Tetragonal Sr2BaIn from first principles

Sr2BaIn was built from Sr2CaAl (P4mm) by replacing Ca by Ba, then replacing Al by In.

How was it computed?
We optimised the atoms and lattice with plane-wave r2SCAN in our DFT code, keeping the symmetry. For comparison we relaxed it with the hybrid HSE06 (our DFT code), PBEsol (our DFT code) and the machine-learned potential SevenNet-0.

Computing times, on virtual CPUs of a shared AMD EPYC server
Method | k-points | One run
r2SCAN (our DFT code) | 9×9×4 | 50 s on 1 CPU
r2SCAN (VASP) | 9×9×4 | not given
PBEsol (our DFT code) | 9×9×4 | 37 s on 1 CPU
r2SCAN+SOC (our DFT code) | 9×9×4 | 1.8 min on 1 CPU
MS1 (VASP) | 9×9×4 | not given
HSE06 (our DFT code) | 7×7×3 | 66 s on 2 CPUs
SevenNet-0 | n/a | under 1 s on 1 CPU
One run is the wall time to compute the 4-atom cell from scratch, at fixed geometry with those k-points, plus any analysis of its bands, orbitals and charges, which differs between methods.

The Fermi velocity is from interpolated bands, which at times puts it 10 to 20% too low. HSE06 tends to make a metal's bands too wide and its moments too large, so a GGA is often nearer to measurement. The density of states is a broadened average over interpolated bands, and can be 20% or more from the value at the Fermi level itself.

Where are the atoms?
The crystal is tetragonal, P4mm (No. 99), with a = 4.244 Å, c = 10.521 Å. Its sites are In 1b (1/2, 1/2, 0.8333); Ba 1a (0, 0, 0.6324); Sr 1a (0, 0, 0.0013), 1b (1/2, 1/2, 0.3014).

What does the calculation predict?
Formation energy (eV/atom): r2SCAN gives −0.290, HSE06 gives −0.259, PBEsol gives −0.236, SevenNet-0 gives −0.273
Volume per atom (Å³): r2SCAN gives 47.37, HSE06 gives 47.75, PBEsol gives 44.11, SevenNet-0 gives 46.01
Bulk modulus (GPa): HSE06 gives 15, PBEsol gives 17, SevenNet-0 gives 18
Density of states at E_F (states/eV per atom): r2SCAN gives 0.75, HSE06 gives 0.53, PBEsol gives 0.91
Shear modulus (GPa): PBEsol gives 10, SevenNet-0 gives 8
Debye temperature from elasticity (K): PBEsol gives 146, SevenNet-0 gives 132
Highest phonon at Γ (cm⁻¹): r2SCAN gives 101, HSE06 gives 97, PBEsol gives 102, SevenNet-0 gives 89
Mean Fermi velocity (10⁵ m/s): r2SCAN gives 3.4, HSE06 gives 4.0, PBEsol gives 2.8

It has no band gap in r2SCAN. It has none in HSE06 either.

What is known of its stability?
At 0 K, r2SCAN finds no imaginary vibration at the zone centre.